Relaxed structures: LiAgO

In LiAgO, one Li atom in 8 was replaced by Zn, Pd or Pb. All runs used one cell of 24 atoms, in which the atoms and the lattice relaxed.

Zn substituting for Li in LiAgO (P-42m), 1 in 8, relaxed in PBE:
24
Lattice="4.5538 4.5538 0 -4.5291 4.5291 -0.0385 0.05 4.5038 8.5798" pbc="T T T"
O 0.173 8.935 0.093
Ag 1.235 3.319 1.129
Ag -1.115 5.669 1.085
Ag 1.4 7.707 1.317
Ag 3.487 5.621 1.392
O -2.197 6.751 2.472
O 2.425 6.683 2.928
Li -0.973 3.576 3.117
Li 0.978 5.527 3.117
Li -3.231 5.915 3.779
Li -1.361 7.785 3.779
O 0.092 4.462 4.256
O -0.069 9.176 4.278
Li 3.128 5.98 4.612
Li -0.909 5.463 5.343
Zn 0.974 8.134 5.317
O -2.212 6.766 5.412
Li -3.517 8.071 5.427
O 2.185 6.922 5.978
Ag -1.198 7.741 7.198
Ag 1.366 10.305 7.198
Ag 1.242 5.687 7.454
Ag 3.42 7.866 7.454
O 0.116 8.991 8.383

Pd substituting for Li in LiAgO (P-42m), 1 in 8, spin-polarized, relaxed in PBE:
24
Lattice="4.4763 4.4763 0 -4.5599 4.5599 -0.0529 0.0096 4.4667 8.9493" pbc="T T T"
O -0.087 9.04 0.045
Ag 1.185 3.292 1.218
Ag -1.197 5.673 1.164
Ag 3.265 5.688 1.322
Ag 1.121 7.832 1.265
O -2.285 6.761 2.564
O 2.173 6.78 2.708
Li -3.448 5.637 3.397
Li -1.16 7.925 3.397
Li -1.106 3.446 3.519
Li 1.03 5.583 3.519
O -0.233 9.185 4.308
O 0.028 4.448 4.493
Li -1.036 5.512 5.489
Li -3.507 7.983 5.488
Pd 0.938 8.015 5.466
Li -1.134 10.087 5.551
O -2.275 6.751 6.116
O 2.255 6.698 6.339
Ag -1.105 7.804 7.484
Ag 1.149 10.057 7.484
Ag 1.164 5.632 7.755
Ag 3.32 7.788 7.755
O 0.017 8.936 8.882

Pb substituting for Li in LiAgO (P-42m), 1 in 8, relaxed in PBE:
24
Lattice="4.6636 4.6636 0 -4.5916 4.5916 -0.004 0.0391 4.6246 8.7703" pbc="T T T"
O 0.112 9.215 0.137
Ag 1.25 3.414 1.223
Ag -1.153 5.817 1.224
Ag 3.407 5.92 1.294
Ag 1.397 7.93 1.329
O -2.246 6.91 2.622
O 2.414 6.913 3.021
Li -3.505 5.704 3.151
Li -1.04 8.168 3.151
Li -1.022 3.653 3.268
Li 1.011 5.686 3.268
O -0.06 9.387 4.088
O 0.101 4.562 4.359
Li 3.215 6.112 4.628
Li -3.368 8.031 5.258
Li -0.925 5.589 5.438
Pb 0.818 8.509 5.926
O -2.165 6.828 6.028
O 2.499 6.828 6.229
Ag 1.385 5.685 7.634
Ag 3.642 7.943 7.634
Ag -1.32 7.901 7.763
Ag 1.426 10.648 7.763
O 0.087 9.24 8.763
